Relaxed structures: V2Co3

Hydrostatic pressure was applied to V2Co3. The atoms and the lattice relaxed at each pressure.

V2Co3 (I4/mmm), spin-polarized, relaxed in AM05 (VASP):
{"group": "I4/mmm", "cell": {"a": 2.5, "c": 17.669}, "sites": [["Co", "2a", 0, 0, 0], ["Co", "4e", 0, 0, 0.205], ["V", "4e", 0, 0, 0.4016]]}

V2Co3 (I4/mmm), spin-polarized, relaxed in r2SCAN+rVV10 (our DFT code):
{"group": "I4/mmm", "cell": {"a": 2.531, "c": 17.691}, "sites": [["Co", "2a", 0, 0, 0], ["Co", "4e", 0, 0, 0.2048], ["V", "4e", 0, 0, 0.4019]]}

V2Co3 (I4/mmm), spin-polarized, relaxed in MS-B86bl (VASP):
{"group": "I4/mmm", "cell": {"a": 2.536, "c": 17.851}, "sites": [["Co", "2a", 0, 0, 0], ["Co", "4e", 0, 0, 0.2032], ["V", "4e", 0, 0, 0.4023]]}

V2Co3 (I4/mmm), at 4 GPa, spin-polarized, relaxed in r2SCAN (our DFT code):
{"group": "I4/mmm", "cell": {"a": 2.523, "c": 17.65}, "sites": [["Co", "2a", 0, 0, 0], ["Co", "4e", 0, 0, 0.2048], ["V", "4e", 0, 0, 0.4019]]}

V2Co3 (I4/mmm), at 4 GPa, spin-polarized, relaxed in PBEsol (our DFT code):
{"group": "I4/mmm", "cell": {"a": 2.49, "c": 17.615}, "sites": [["Co", "2a", 0, 0, 0], ["Co", "4e", 0, 0, 0.2048], ["V", "4e", 0, 0, 0.4015]]}

V2Co3 (I4/mmm), at 4 GPa, spin-polarized, relaxed in r2SCAN+rVV10 (our DFT code):
{"group": "I4/mmm", "cell": {"a": 2.516, "c": 17.603}, "sites": [["Co", "2a", 0, 0, 0], ["Co", "4e", 0, 0, 0.2048], ["V", "4e", 0, 0, 0.4018]]}

V2Co3 (I4/mmm), at 8 GPa, spin-polarized, relaxed in r2SCAN (our DFT code):
{"group": "I4/mmm", "cell": {"a": 2.508, "c": 17.567}, "sites": [["Co", "2a", 0, 0, 0], ["Co", "4e", 0, 0, 0.2048], ["V", "4e", 0, 0, 0.4018]]}

V2Co3 (I4/mmm), at 8 GPa, spin-polarized, relaxed in PBEsol (our DFT code):
{"group": "I4/mmm", "cell": {"a": 2.477, "c": 17.536}, "sites": [["Co", "2a", 0, 0, 0], ["Co", "4e", 0, 0, 0.2047], ["V", "4e", 0, 0, 0.4015]]}

V2Co3 (I4/mmm), at 8 GPa, spin-polarized, relaxed in r2SCAN+rVV10 (our DFT code):
{"group": "I4/mmm", "cell": {"a": 2.501, "c": 17.521}, "sites": [["Co", "2a", 0, 0, 0], ["Co", "4e", 0, 0, 0.2048], ["V", "4e", 0, 0, 0.4017]]}

V2Co3 (I4/mmm), at 16 GPa, spin-polarized, relaxed in r2SCAN (our DFT code):
{"group": "I4/mmm", "cell": {"a": 2.481, "c": 17.427}, "sites": [["Co", "2a", 0, 0, 0], ["Co", "4e", 0, 0, 0.2047], ["V", "4e", 0, 0, 0.4016]]}

V2Co3 (I4/mmm), at 16 GPa, spin-polarized, relaxed in PBEsol (our DFT code):
{"group": "I4/mmm", "cell": {"a": 2.453, "c": 17.395}, "sites": [["Co", "2a", 0, 0, 0], ["Co", "4e", 0, 0, 0.2046], ["V", "4e", 0, 0, 0.4013]]}

V2Co3 (I4/mmm), at 16 GPa, spin-polarized, relaxed in AM05 (VASP):
{"group": "I4/mmm", "cell": {"a": 2.449, "c": 17.36}, "sites": [["Co", "2a", 0, 0, 0], ["Co", "4e", 0, 0, 0.2047], ["V", "4e", 0, 0, 0.4013]]}

V2Co3 (I4/mmm), at 16 GPa, spin-polarized, relaxed in r2SCAN+rVV10 (our DFT code):
{"group": "I4/mmm", "cell": {"a": 2.474, "c": 17.388}, "sites": [["Co", "2a", 0, 0, 0], ["Co", "4e", 0, 0, 0.2048], ["V", "4e", 0, 0, 0.4015]]}

V2Co3 (I4/mmm), at 16 GPa, spin-polarized, relaxed in MS-B86bl (VASP):
{"group": "I4/mmm", "cell": {"a": 2.478, "c": 17.469}, "sites": [["Co", "2a", 0, 0, 0], ["Co", "4e", 0, 0, 0.2038], ["V", "4e", 0, 0, 0.4014]]}
